Trigonal PbGe3 from first principles

PbGe3 was modelled from SnGe3 (R3m; itself made from Ge by substitution) by replacing Sn by Pb.

How was it computed?
GPAW relaxed the cell in PBEsol, with GPAW's PBE PAW data sets, plane waves to 550 eV, Gaussian smearing of 0.1 eV. That geometry also served for all-electron LDA (FLEUR). A copy was also relaxed with the machine-learned potential PET-OMAD-S and LAK (VASP).

Computing times, on virtual CPUs of a shared server
Method | k-points | One run
PBEsol (GPAW) | 11×11×11 | 3.1 min on 8 CPUs
LDA (FLEUR) | 11×11×11 | not given
LAK (VASP) | 11×11×11 | not given
PET-OMAD-S | n/a | under 1 s on 1 CPU
One run is the wall time to compute the 4-atom cell from scratch, at fixed geometry with those k-points, plus any analysis of its bands, orbitals and charges, which differs between methods.

The density of states is a broadened average over interpolated bands, and can be 20% or more from the value at the Fermi level itself. The Fermi velocity is from interpolated bands, which at times puts it 10 to 20% too low.

Where are the atoms?
The crystal is trigonal (R3m). Its primitive cell in JSON:
{"lattice_angstrom": [[-4.2276, 0.0, 0.0], [2.1138, -3.6612, 0.0], [2.1138, 1.2204, 6.9971]], "species": ["Ge", "Ge", "Ge", "Pb"], "fractional": [[0.7652, 0.3826, 0.1479], [0.9996, 0.4998, 0.4994], [0.7377, 0.8689, 0.6066], [0.9975, 0.9987, 0.9962]]}

What does the calculation predict?
Property | Method and value
Formation energy (eV/atom) | PBEsol gives 0.186, PET-OMAD-S gives 0.192, LAK gives 0.178
Volume per atom (Å³) | PBEsol gives 27.08, PET-OMAD-S gives 27.20, LAK gives 29.30
Bulk modulus (GPa) | PET-OMAD-S gives 48
Density of states at E_F (states/eV per atom) | PBEsol gives 0.14, LAK gives 0.13, LDA gives 0.15
Mean Fermi velocity (10⁵ m/s) | LDA gives 6.4

It has no band gap in PBEsol, and the states at the Fermi level are mainly Ge p, Pb p and Ge s.

What is known of its stability?
At 0 K, PET-OMAD-S finds a vibration that is very soft or unstable. In PBEsol it is unstable against its elements.